Relaxed structures: FePSe3

Sheets with different numbers of (0001) layers were taken from layered FePSe3, stacked as in the bulk. Indices refer to the conventional cell of the ordered crystal (R-3). Each sheet stands free in vacuum, and its atoms and in-plane lattice relaxed.

A sheet of FePSe3 (R-3), 1 layer, relaxed in PBE+D3(BJ) (VASP) (doubtful):
10
Lattice="6.0922 0 0 -3.0461 5.276 0 0 0 15.7963" pbc="T T F"
Se 4.185 0.213 6.458
Se 1.139 1.545 6.458
Se 3.815 3.517 6.458
P 0 3.517 6.821
Fe 0 0 7.898
Fe 3.046 1.759 7.898
P 0 3.517 8.975
Se 1.908 0.213 9.339
Se 4.954 1.545 9.339
Se 2.277 3.517 9.339

A sheet of FePSe3 (R-3), 2 layers, relaxed in PBE+D3(BJ) (VASP) (doubtful):
20
Lattice="6.1396 0 0 -3.0698 5.3171 0 0 0 21.4807" pbc="T T F"
Se 4.15 0.125 6.431
Se 1.103 1.66 6.431
Se 3.956 3.532 6.431
P 0 3.545 7.047
Fe 0 0 7.866
Fe 3.07 1.772 7.905
P 0 3.545 9.224
Se 1.856 0.299 9.252
Se 4.952 1.458 9.252
Se 2.401 3.56 9.252
Se 1.187 2.087 12.229
Se -1.856 3.245 12.229
Se 0.669 5.302 12.229
P 0 0 12.257
Fe 3.07 1.772 13.575
Fe 0 3.545 13.615
P 0 0 14.434
Se 2.183 0.013 15.049
Se 5.037 1.884 15.049
Se 1.989 3.42 15.049

A sheet of FePSe3 (R-3), 3 layers, relaxed in PBE+D3(BJ) (VASP) (doubtful):
30
Lattice="6.1481 0 0 -3.0741 5.3244 0 0 0 27.165" pbc="T T F"
Se 4.159 0.124 6.438
Se 1.101 1.66 6.438
Se 3.961 3.54 6.438
P 0 3.55 7.047
Fe 0 0 7.878
Fe 3.074 1.775 7.909
P 0 3.55 9.222
Se 1.864 0.298 9.255
Se 4.958 1.466 9.255
Se 2.4 3.561 9.255
Se 1.132 2.017 12.184
Se -1.893 3.336 12.184
Se 0.761 5.296 12.184
P 0 0 12.499
Fe 3.074 1.775 13.529
Fe 0 3.55 13.636
P 0 0 14.666
Se 2.313 0.029 14.981
Se 4.967 1.989 14.981
Se 1.942 3.307 14.981
Se 0.674 1.763 17.91
P 3.074 1.775 17.943
Se -1.884 3.859 17.91
Se 1.21 5.027 17.91
Fe 0 0 19.287
Fe 0 3.55 19.256
P 3.074 1.775 20.118
Se -0.887 1.784 20.728
Se 1.973 3.664 20.728
Se -1.085 5.201 20.728
